Relaxed structures: HfAg5

In HfAg5, a fraction x of the Hf atoms was replaced by Ti. Every composition used one cell of 12 atoms with 2 of these sites, and the atoms and the lattice relaxed.

HfAg5 (P4/mmm), relaxed in mBEEF (VASP):
{"group": "P4/mmm", "cell": {"a": 2.96, "c": 12.267}, "sites": [["Ag", "1d", 0.5, 0.5, 0.5], ["Ag", "2g", 0, 0, 0.3375], ["Ag", "2h", 0.5, 0.5, 0.1725], ["Hf", "1a", 0, 0, 0]]}

HfAg5 (P4/mmm), relaxed in r2SCAN+SOC (our DFT code):
{"group": "P4/mmm", "cell": {"a": 2.981, "c": 12.117}, "sites": [["Ag", "1d", 0.5, 0.5, 0.5], ["Ag", "2g", 0, 0, 0.3383], ["Ag", "2h", 0.5, 0.5, 0.1751], ["Hf", "1a", 0, 0, 0]]}

HfAg5 (P4/mmm), relaxed in HSE06 (our DFT code):
{"group": "P4/mmm", "cell": {"a": 3.006, "c": 12.224}, "sites": [["Ag", "1d", 0.5, 0.5, 0.5], ["Ag", "2g", 0, 0, 0.3377], ["Ag", "2h", 0.5, 0.5, 0.1745], ["Hf", "1a", 0, 0, 0]]}

HfAg5 (P4/mmm), relaxed in HISS (our DFT code):
{"group": "P4/mmm", "cell": {"a": 3.006, "c": 12.237}, "sites": [["Ag", "1d", 0.5, 0.5, 0.5], ["Ag", "2g", 0, 0, 0.3378], ["Ag", "2h", 0.5, 0.5, 0.1749], ["Hf", "1a", 0, 0, 0]]}

HfTiAg10 (I4/mmm), relaxed in PBEsol (our DFT code):
{"group": "I4/mmm", "cell": {"a": 4.083, "c": 24.376}, "sites": [["Ag", "4d", 0, 0.5, 0.25], ["Ag", "4e", 0, 0, 0.1679], ["Ag", "4e", 0, 0, 0.3317], ["Ag", "8g", 0, 0.5, 0.0853], ["Hf", "2b", 0, 0, 0.5], ["Ti", "2a", 0, 0, 0]]}

HfTiAg10 (I4/mmm), relaxed in mBEEF (VASP):
{"group": "I4/mmm", "cell": {"a": 4.134, "c": 24.669}, "sites": [["Ag", "4d", 0, 0.5, 0.25], ["Ag", "4e", 0, 0, 0.1673], ["Ag", "4e", 0, 0, 0.3323], ["Ag", "8g", 0, 0.5, 0.0839], ["Hf", "2b", 0, 0, 0.5], ["Ti", "2a", 0, 0, 0]]}

HfTiAg10 (I4/mmm), relaxed in r2SCAN+SOC (our DFT code):
{"group": "I4/mmm", "cell": {"a": 4.135, "c": 24.593}, "sites": [["Ag", "4d", 0, 0.5, 0.25], ["Ag", "4e", 0, 0, 0.1679], ["Ag", "4e", 0, 0, 0.3318], ["Ag", "8g", 0, 0.5, 0.0852], ["Hf", "2b", 0, 0, 0.5], ["Ti", "2a", 0, 0, 0]]}

HfTiAg10 (I4/mmm), relaxed in HSE06 (our DFT code):
{"group": "I4/mmm", "cell": {"a": 4.173, "c": 24.762}, "sites": [["Ag", "4d", 0, 0.5, 0.25], ["Ag", "4e", 0, 0, 0.1678], ["Ag", "4e", 0, 0, 0.3321], ["Ag", "8g", 0, 0.5, 0.0849], ["Hf", "2b", 0, 0, 0.5], ["Ti", "2a", 0, 0, 0]]}

HfTiAg10 (I4/mmm), relaxed in HISS (our DFT code):
{"group": "I4/mmm", "cell": {"a": 4.189, "c": 24.723}, "sites": [["Ag", "4d", 0, 0.5, 0.25], ["Ag", "4e", 0, 0, 0.1682], ["Ag", "4e", 0, 0, 0.3319], ["Ag", "8g", 0, 0.5, 0.0854], ["Hf", "2b", 0, 0, 0.5], ["Ti", "2a", 0, 0, 0]]}

TiAg5 (P4/mmm), relaxed in PBEsol (our DFT code):
{"group": "P4/mmm", "cell": {"a": 2.856, "c": 12.174}, "sites": [["Ag", "1d", 0.5, 0.5, 0.5], ["Ag", "2g", 0, 0, 0.3337], ["Ag", "2h", 0.5, 0.5, 0.1654], ["Ti", "1a", 0, 0, 0]]}

TiAg5 (P4/mmm), relaxed in mBEEF (VASP):
{"group": "P4/mmm", "cell": {"a": 2.893, "c": 12.342}, "sites": [["Ag", "1d", 0.5, 0.5, 0.5], ["Ag", "2g", 0, 0, 0.3329], ["Ag", "2h", 0.5, 0.5, 0.1635], ["Ti", "1a", 0, 0, 0]]}

TiAg5 (P4/mmm), relaxed in HSE06 (our DFT code):
{"group": "P4/mmm", "cell": {"a": 2.903, "c": 12.45}, "sites": [["Ag", "1d", 0.5, 0.5, 0.5], ["Ag", "2g", 0, 0, 0.3333], ["Ag", "2h", 0.5, 0.5, 0.1647], ["Ti", "1a", 0, 0, 0]]}
